Relaxed structures: Ga4AlP5

Films of Ga4AlP5 with (11-20) faces were cut to different thicknesses. Each has the bulk's composition, and bare surfaces. Indices refer to the conventional cell of the ordered crystal (R3m). On the cubic axes of the simpler crystal in which Al and Ga aren't told apart, (11-20) is of the type {110}. The in-plane lattice was held at the bulk's, and all atoms relaxed.

The (11-20) surface of Ga4AlP5 (R3m), 3.9 Å film, relaxed in PBEsol:
20
Lattice="15.8745 0 0 -0.9341 6.6038 0 0 0 14.9254" pbc="T T F"
P 14.797 1.139 6.306
P 8.248 2.503 6.303
P 1.734 3.755 6.303
P 11.056 5.125 6.298
P 4.524 6.41 6.281
Ga 12.744 0.523 7.2
Al 6.223 1.796 7.226
Ga -0.319 3.143 7.197
Ga 9.005 4.511 7.197
Ga 2.488 5.764 7.189
Ga 9.472 1.209 7.728
Ga 2.955 2.462 7.737
Ga 12.277 3.825 7.726
Al 5.756 5.098 7.7
Ga -0.786 6.445 7.728
P 2.202 0.453 8.622
P 11.523 1.823 8.627
P 4.991 3.108 8.645
P 14.33 4.441 8.62
P 7.781 5.805 8.622
